Relaxed structures: Ca4AsP11

Biaxial strain was applied to Ca4AsP11 in the (100) plane. Positive strain is tensile. Indices refer to the conventional cell of the ordered crystal (P1). The atoms and the rest of the lattice relaxed, so that the only stress is the imposed one.

Ca4AsP11 (P1), relaxed in r2SCAN:
16
Lattice="0.0414 -2.0228 -5.52 -8.3429 -0.0068 -0.0153 -0.017 7.8124 0.0428" pbc="T T T"
P -2.65 1.693 -4.651
P -1.509 5.633 -4.578
Ca -5.065 -0.213 -4.349
Ca -7.399 3.832 -4.299
P -0.591 1.196 -4.091
P -3.531 5.057 -3.982
P -1.009 -0.707 -3.056
P -3.123 3.109 -3.028
P -5.197 2.603 -2.503
P -7.323 6.529 -2.458
P -4.786 0.683 -1.501
P -7.813 4.644 -1.429
Ca -0.944 1.974 -1.184
Ca -3.132 5.948 -1.123
P -6.828 0.167 -0.916
As -5.648 4.114 -0.791

Ca4AsP11 (P1), -2% biaxial strain in the (100) plane, relaxed in r2SCAN:
16
Lattice="0.0409 -1.9259 -5.5648 -8.1786 -0.0095 -0.0131 -0.0143 7.654 -0.0374" pbc="T T T"
P -2.586 1.691 -4.732
P -1.489 5.554 -4.7
Ca -5.009 -0.126 -4.369
Ca -7.215 3.816 -4.364
P -0.526 1.225 -4.176
P -3.515 5.003 -4.115
P -0.99 -0.634 -3.109
P -3.063 3.103 -3.119
P -5.098 2.542 -2.532
P -7.174 6.398 -2.527
P -4.634 0.67 -1.489
P -7.713 4.552 -1.475
Ca -0.966 1.922 -1.238
Ca -3.013 5.798 -1.227
P -6.68 0.182 -0.908
As -5.546 4.055 -0.84

Ca4AsP11 (P1), -2% biaxial strain in the (100) plane, relaxed in PBEsol:
16
Lattice="0.0521 -1.9024 -5.4407 -7.8708 0.0009 0.0023 -0.0234 7.6295 -0.0606" pbc="T T T"
P -2.522 1.664 -4.696
P -1.395 5.522 -4.683
Ca -4.896 -0.059 -4.177
P -0.416 1.259 -4.194
Ca -6.869 3.878 -4.174
P -3.471 5.01 -4.19
P -0.948 -0.58 -3.111
P -2.953 3.147 -3.135
P -4.922 2.503 -2.408
P -6.902 6.368 -2.397
P -4.362 0.662 -1.333
Ca -1.018 1.874 -1.291
P -7.519 4.544 -1.327
Ca -2.798 5.71 -1.321
P -6.45 0.23 -0.794
As -5.296 4.091 -0.76

Ca4AsP11 (P1), -1% biaxial strain in the (100) plane, relaxed in r2SCAN:
16
Lattice="0.0407 -1.9747 -5.5396 -8.2621 -0.0097 -0.0143 -0.0142 7.7325 0.003" pbc="T T T"
P -2.62 1.69 -4.692
P -1.5 5.591 -4.634
Ca -5.035 -0.175 -4.358
Ca -7.308 3.819 -4.329
P -0.558 1.21 -4.134
P -3.522 5.029 -4.042
P -0.998 -0.669 -3.082
P -3.092 3.103 -3.072
P -5.148 2.573 -2.515
P -7.248 6.46 -2.493
P -4.712 0.675 -1.496
P -7.764 4.596 -1.451
Ca -0.954 1.947 -1.213
Ca -3.073 5.878 -1.172
P -6.756 0.172 -0.913
As -5.596 4.085 -0.812

Ca4AsP11 (P1), -1% biaxial strain in the (100) plane, relaxed in PBEsol:
16
Lattice="0.0516 -1.9439 -5.413 -7.9511 0.0009 0.0009 -0.0235 7.7075 -0.0315" pbc="T T T"
P -2.55 1.671 -4.653
P -1.411 5.567 -4.628
Ca -4.924 -0.09 -4.16
P -0.444 1.249 -4.156
Ca -6.959 3.899 -4.142
P -3.483 5.038 -4.134
P -0.955 -0.609 -3.082
P -2.982 3.158 -3.09
P -4.972 2.535 -2.398
P -6.972 6.432 -2.372
P -4.43 0.674 -1.336
Ca -1.008 1.891 -1.27
P -7.575 4.593 -1.308
Ca -2.848 5.768 -1.282
P -6.515 0.223 -0.798
As -5.355 4.119 -0.74

Ca4AsP11 (P1), +1% biaxial strain in the (100) plane, relaxed in r2SCAN:
16
Lattice="0.0393 -2.0712 -5.4995 -8.429 -0.01 -0.0182 -0.0142 7.8893 0.0859" pbc="T T T"
P -2.684 1.691 -4.612
P -1.519 5.669 -4.512
Ca -5.099 -0.257 -4.343
Ca -7.488 3.84 -4.266
P -0.626 1.18 -4.054
P -3.538 5.081 -3.913
P -1.021 -0.743 -3.031
P -3.155 3.109 -2.982
P -5.247 2.63 -2.487
P -7.399 6.588 -2.425
P -4.865 0.685 -1.509
P -7.864 4.684 -1.403
Ca -0.935 1.993 -1.158
Ca -3.186 6.018 -1.067
P -6.906 0.155 -0.925
As -5.699 4.143 -0.767

Ca4AsP11 (P1), +1% biaxial strain in the (100) plane, relaxed in PBEsol:
16
Lattice="0.0519 -2.0304 -5.37 -8.1118 0.0008 -0.0002 -0.0239 7.8635 0.0352" pbc="T T T"
P -2.605 1.68 -4.573
P -1.439 5.653 -4.519
Ca -4.982 -0.156 -4.137
P -0.503 1.222 -4.083
Ca -7.133 3.94 -4.085
P -3.505 5.091 -4.018
P -0.976 -0.674 -3.03
P -3.039 3.174 -3.002
P -5.069 2.598 -2.379
P -7.114 6.56 -2.317
P -4.571 0.697 -1.347
P -7.681 4.69 -1.268
Ca -0.989 1.925 -1.225
Ca -2.947 5.888 -1.192
P -6.65 0.208 -0.81
As -5.468 4.174 -0.697

Ca4AsP11 (P1), +2% biaxial strain in the (100) plane, relaxed in r2SCAN:
16
Lattice="0.0399 -2.1206 -5.4778 -8.5125 -0.0101 -0.0183 -0.0142 7.9679 0.1287" pbc="T T T"
P -2.716 1.691 -4.567
P -1.53 5.707 -4.446
Ca -5.13 -0.297 -4.334
Ca -7.573 3.858 -4.23
P -0.658 1.161 -4.015
P -3.547 5.106 -3.845
P -1.029 -0.779 -3.004
P -3.189 3.112 -2.934
P -5.299 2.655 -2.468
P -7.471 6.649 -2.385
P -4.943 0.69 -1.514
P -7.916 4.729 -1.375
Ca -0.927 2.01 -1.132
Ca -3.236 6.084 -1.011
P -6.98 0.147 -0.935
As -5.752 4.174 -0.745

Ca4AsP11 (P1), +2% biaxial strain in the (100) plane, relaxed in PBEsol:
16
Lattice="0.0505 -2.0746 -5.3474 -8.1921 0.0009 -0.0031 -0.024 7.9414 0.0692" pbc="T T T"
P -2.636 1.683 -4.533
P -1.452 5.692 -4.463
Ca -5.013 -0.189 -4.128
Ca -7.218 3.957 -4.059
P -0.536 1.207 -4.048
P -3.515 5.117 -3.957
P -0.986 -0.708 -3.005
P -3.069 3.18 -2.957
P -5.117 2.631 -2.367
P -7.186 6.628 -2.292
P -4.644 0.71 -1.354
P -7.734 4.74 -1.252
Ca -0.983 1.937 -1.201
Ca -2.995 5.95 -1.145
P -6.72 0.201 -0.815
As -5.522 4.206 -0.675

Ca4AsP11 (P1), +2% biaxial strain in the (100) plane, other dimensions held, relaxed in r2SCAN:
16
Lattice="0.0415 -2.0633 -5.5199 -8.5125 -0.0101 -0.0158 -0.0144 7.9672 0.0451" pbc="T T T"
P -2.705 1.731 -4.629
P -1.537 5.746 -4.554
Ca -5.132 -0.244 -4.382
Ca -7.576 3.897 -4.327
P -0.653 1.198 -4.055
P -3.553 5.141 -3.942
P -1.029 -0.743 -3.031
P -3.189 3.153 -3.003
P -5.294 2.674 -2.526
P -7.475 6.673 -2.479
P -4.933 0.712 -1.544
P -7.916 4.749 -1.458
Ca -0.931 2.027 -1.157
Ca -3.234 6.083 -1.088
P -6.971 0.168 -0.944
As -5.756 4.186 -0.805

Ca4AsP11 (P1), +2% biaxial strain in the (100) plane, other dimensions held, relaxed in PBEsol:
16
Lattice="0.0524 -2.0269 -5.392 -8.1921 0.0008 -0.0002 -0.0241 7.9413 0.0012" pbc="T T T"
P -2.627 1.717 -4.594
P -1.456 5.731 -4.554
Ca -5.012 -0.161 -4.193
Ca -7.215 3.994 -4.152
P -0.536 1.233 -4.075
P -3.511 5.146 -4.021
P -0.986 -0.68 -3.024
P -3.068 3.207 -3.017
P -5.118 2.651 -2.423
P -7.185 6.644 -2.374
P -4.647 0.728 -1.405
P -7.726 4.757 -1.327
Ca -0.989 1.959 -1.215
Ca -2.995 5.965 -1.192
P -6.716 0.218 -0.835
As -5.523 4.214 -0.727
